Relaxed structures: Sc4MoAl3

One point defect at a time was put into Sc4MoAl3: Al vacancy (8-fold site); Sc-on-Al antisite (8-fold site); Sc vacancy. The perfect cell has 32 atoms. Its lattice was held, and the atoms relaxed.

A neutral Al vacancy (8-fold site) in Sc4MoAl3 (I4/mmm), 32-atom cell, relaxed in r2SCAN:
{"group": "I4/mmm", "cell": {"a": 6.743, "c": 26.858}, "sites": [["Al", "2b", 0, 0, 0.5], ["Al", "4d", 0, 0.5, 0.25], ["Al", "4e", 0, 0, 0.1299], ["Al", "4e", 0, 0, 0.375], ["Al", "8g", 0, 0.5, 0.1208], ["Mo", "4c", 0, 0.5, 0], ["Mo", "4e", 0, 0, 0.2488], ["Sc", "16m", 0.243, 0.243, 0.0584], ["Sc", "16m", 0.2479, 0.2479, 0.3101]]}

A neutral Al vacancy (8-fold site) in Sc4MoAl3 (I4/mmm), 32-atom cell, relaxed in PBEsol:
{"group": "I4/mmm", "cell": {"a": 6.683, "c": 26.619}, "sites": [["Al", "2b", 0, 0, 0.5], ["Al", "4d", 0, 0.5, 0.25], ["Al", "4e", 0, 0, 0.1299], ["Al", "4e", 0, 0, 0.3758], ["Al", "8g", 0, 0.5, 0.1208], ["Mo", "4c", 0, 0.5, 0], ["Mo", "4e", 0, 0, 0.2484], ["Sc", "16m", 0.2418, 0.2418, 0.0581], ["Sc", "16m", 0.2476, 0.2476, 0.3101]]}

A neutral Sc-on-Al antisite (8-fold site) in Sc4MoAl3 (I4/mmm), 32-atom cell, relaxed in r2SCAN:
{"group": "Fmm2", "cell": {"a": 9.536, "b": 26.858, "c": 9.536}, "sites": [["Al", "4a", 0, 0, 0.0053], ["Al", "8b", 0.25, 0.25, 0.2504], ["Al", "8c", 0, 0.1257, 0.5023], ["Al", "8c", 0, 0.1331, 0.991], ["Al", "16e", 0.2444, 0.124, 0.7512], ["Mo", "8c", 0, 0.2475, 0.9977], ["Mo", "8d", 0.2369, 0, 0.257], ["Sc", "4a", 0, 0, 0.4736], ["Sc", "8c", 0, 0.0594, 0.7545], ["Sc", "8c", 0, 0.0663, 0.2376], ["Sc", "8c", 0, 0.1898, 0.2495], ["Sc", "8c", 0, 0.1918, 0.7452], ["Sc", "16e", 0.2435, 0.0622, 0.001], ["Sc", "16e", 0.2481, 0.1906, 0.4999]]}

A neutral Sc-on-Al antisite (8-fold site) in Sc4MoAl3 (I4/mmm), 32-atom cell, relaxed in PBEsol:
{"group": "Fmm2", "cell": {"a": 9.452, "b": 26.619, "c": 9.452}, "sites": [["Al", "4a", 0, 0, 0.004], ["Al", "8b", 0.25, 0.25, 0.2512], ["Al", "8c", 0, 0.1255, 0.5014], ["Al", "8c", 0, 0.1328, 0.9906], ["Al", "16e", 0.2446, 0.1241, 0.7521], ["Mo", "8c", 0, 0.2474, 0.9973], ["Mo", "8d", 0.2371, 0, 0.2586], ["Sc", "4a", 0, 0, 0.47], ["Sc", "8c", 0, 0.0593, 0.7532], ["Sc", "8c", 0, 0.0663, 0.2367], ["Sc", "8c", 0, 0.1899, 0.2495], ["Sc", "8c", 0, 0.1918, 0.7444], ["Sc", "16e", 0.244, 0.0621, 0.0018], ["Sc", "16e", 0.2478, 0.1906, 0.5005]]}

A neutral Sc vacancy in Sc4MoAl3 (I4/mmm), 32-atom cell, relaxed in r2SCAN (doubtful: the result may have an error that comes from the set-up or the analysis):
31
Lattice="-4.7679 4.7679 0 -4.7679 -4.7679 0 0 4.7679 13.429" pbc="T T T"
Sc -7.152 0 1.495
Sc -4.768 -2.384 1.601
Sc -4.768 2.384 1.601
Sc -2.384 0 1.691
Al -4.929 0 3.281
Al -4.607 4.768 3.281
Al -7.152 2.222 3.459
Al -2.384 2.546 3.459
Sc -2.384 0 4.849
Sc -4.768 -2.384 5.178
Sc -4.768 2.384 5.178
Sc -7.152 0 5.345
Mo -2.384 2.064 6.763
Mo -7.152 2.704 6.763
Al -4.349 0 6.912
Al -5.186 4.768 6.912
Sc -4.768 2.384 8.36
Sc -2.384 4.768 8.372
Sc -4.768 7.152 8.36
Al -2.384 1.999 9.841
Al -7.152 2.769 9.841
Al -4.529 0 10.06
Al -5.007 4.768 10.06
Sc -2.384 4.768 11.617
Sc -4.768 2.384 11.747
Sc -4.768 7.152 11.747
Sc -7.152 4.768 11.975
Al -2.384 2.514 13.402
Mo -4.672 4.768 13.422
Mo -0.096 4.768 13.422
Al -2.384 7.022 13.402

A neutral Sc vacancy in Sc4MoAl3 (I4/mmm), 32-atom cell, relaxed in PBEsol (doubtful: the result may have an error that comes from the set-up or the analysis):
31
Lattice="-4.7258 4.7258 0 -4.7258 -4.7258 0 0 4.7258 13.3095" pbc="T T T"
Sc -7.089 0 1.477
Sc -4.726 -2.363 1.581
Sc -4.726 2.363 1.581
Sc -2.363 0 1.673
Al -4.881 0 3.258
Al -4.57 4.726 3.258
Al -7.089 2.206 3.422
Al -2.363 2.52 3.422
Sc -2.363 0 4.806
Sc -4.726 -2.363 5.138
Sc -4.726 2.363 5.138
Sc -7.089 0 5.302
Mo -2.363 2.047 6.707
Mo -7.089 2.679 6.707
Al -4.299 0 6.863
Al -5.153 4.726 6.863
Sc -4.726 2.363 8.284
Sc -2.363 4.726 8.293
Sc -4.726 7.089 8.284
Al -2.363 1.99 9.752
Al -7.089 2.736 9.752
Al -4.502 0 9.965
Al -4.95 4.726 9.965
Sc -2.363 4.726 11.516
Sc -4.726 2.363 11.646
Sc -4.726 7.089 11.646
Sc -7.089 4.726 11.865
Al -2.363 2.494 13.28
Mo -4.632 4.726 13.299
Mo -0.094 4.726 13.299
Al -2.363 6.958 13.28
